Relaxed structures: TlFeSe2

Films of TlFeSe2 were cut with (100) or (110) faces. Each has the bulk's composition, and bare surfaces. The in-plane lattice was held at the bulk's, and all atoms relaxed.

The (100) surface of TlFeSe2 (C2/m), 10.3 Å film, not the ground state, relaxed in r2SCAN (doubtful):
16
Lattice="7.0585 0 0 0 5.253 0 0 0 21.8188" pbc="T T F"
Tl 5.314 2.626 6.302
Se 2.367 2.626 6.543
Se 4.643 0 7.952
Fe 2.844 1.323 8.311
Fe 2.844 3.93 8.311
Se 1.098 0 8.724
Se 3.25 2.626 10.083
Tl 6.416 2.626 10.105
Tl 2.02 0 11.713
Se 5.186 0 11.736
Se 0.28 2.626 13.094
Fe 5.591 1.304 13.508
Fe 5.591 3.949 13.508
Se 3.793 2.626 13.867
Se 6.069 0 15.276
Tl 3.122 0 15.517
